Relaxed structures: Tl3AsS3

In Tl3AsS3, one As atom in 4 was replaced by Si, Se or Te. All runs used one cell of 28 atoms, in which the atoms and the lattice relaxed.

Si substituting for As in Tl3AsS3 (R3m), 1 in 4, relaxed in PBEsol (Quantum ESPRESSO):
{"group": "R3m", "cell": {"a": 9.513, "c": 27.351}, "sites": [["As", "3a", 0, 0, 0.1356], ["As", "3a", 0, 0, 0.3863], ["As", "3a", 0, 0, 0.6357], ["S", "9b", 0.2086, 0.4172, 0.0882], ["S", "9b", 0.2088, 0.4176, 0.5833], ["S", "9b", 0.2091, 0.4181, 0.3386], ["S", "9b", 0.2094, 0.4189, 0.8385], ["Si", "3a", 0, 0, 0.9189], ["Tl", "9b", 0.2019, 0.4039, 0.7023], ["Tl", "9b", 0.2024, 0.4048, 0.1971], ["Tl", "9b", 0.2049, 0.4098, 0.4508], ["Tl", "9b", 0.2069, 0.4138, 0.9507]]}

Se substituting for As in Tl3AsS3 (R3m), 1 in 4, relaxed in PBEsol (Quantum ESPRESSO):
{"group": "R3m", "cell": {"a": 9.421, "c": 27.745}, "sites": [["As", "3a", 0, 0, 0.3634], ["As", "3a", 0, 0, 0.6131], ["As", "3a", 0, 0, 0.8621], ["S", "9b", 0.0751, 0.5375, 0.7434], ["S", "9b", 0.0823, 0.5411, 0.994], ["S", "9b", 0.0825, 0.5412, 0.2442], ["S", "9b", 0.0825, 0.5413, 0.4928], ["Se", "3a", 0, 0, 0.1066], ["Tl", "9b", 0.0752, 0.5376, 0.6327], ["Tl", "9b", 0.0768, 0.5384, 0.8844], ["Tl", "9b", 0.0775, 0.5387, 0.1354], ["Tl", "9b", 0.0803, 0.5401, 0.383]]}

Te substituting for As in Tl3AsS3 (R3m), 1 in 4, relaxed in PBEsol (Quantum ESPRESSO):
{"group": "R3m", "cell": {"a": 9.437, "c": 27.969}, "sites": [["As", "3a", 0, 0, 0.3634], ["As", "3a", 0, 0, 0.6132], ["As", "3a", 0, 0, 0.8605], ["S", "9b", 0.068, 0.534, 0.7415], ["S", "9b", 0.0814, 0.5407, 0.492], ["S", "9b", 0.0821, 0.541, 0.9945], ["S", "9b", 0.0825, 0.5412, 0.2445], ["Te", "3a", 0, 0, 0.1132], ["Tl", "9b", 0.0741, 0.5371, 0.8869], ["Tl", "9b", 0.0752, 0.5376, 0.6315], ["Tl", "9b", 0.0771, 0.5385, 0.1354], ["Tl", "9b", 0.0803, 0.5402, 0.3819]]}
